Relaxed structures: Ti2HfMoSi4

Hydrostatic pressure was applied to Ti2HfMoSi4. The atoms and the lattice relaxed at each pressure.

Ti2HfMoSi4 (Pmm2), at 2 GPa, relaxed in PBE (GPAW) (doubtful):
{"group": "Pmm2", "cell": {"a": 3.585, "b": 7.51, "c": 4.538}, "sites": [["Hf", "1c", 0.5, 0, 0.5135], ["Mo", "1d", 0.5, 0.5, 0.5552], ["Si", "2g", 0, 0.2585, 0.5912], ["Si", "2h", 0.5, 0.255, 0.032], ["Ti", "1a", 0, 0, 0.0206], ["Ti", "1b", 0, 0.5, 0.0703]]}

Ti2HfMoSi4 (Pmm2), at 4 GPa, relaxed in PBE (GPAW):
{"group": "Pmm2", "cell": {"a": 3.579, "b": 7.531, "c": 4.454}, "sites": [["Hf", "1c", 0.5, 0, 0.5297], ["Mo", "1d", 0.5, 0.5, 0.5413], ["Si", "2g", 0, 0.2584, 0.5782], ["Si", "2h", 0.5, 0.2558, 0.0471], ["Ti", "1a", 0, 0, 0.0323], ["Ti", "1b", 0, 0.5, 0.0522]]}

Ti2HfMoSi4 (Pmm2), at 6 GPa, relaxed in PBE (GPAW):
{"group": "Pmm2", "cell": {"a": 3.575, "b": 7.512, "c": 4.409}, "sites": [["Hf", "1c", 0.5, 0, 0.5375], ["Mo", "1d", 0.5, 0.5, 0.5448], ["Si", "2g", 0, 0.2581, 0.5681], ["Si", "2h", 0.5, 0.2562, 0.0481], ["Ti", "1a", 0, 0, 0.0392], ["Ti", "1b", 0, 0.5, 0.052]]}
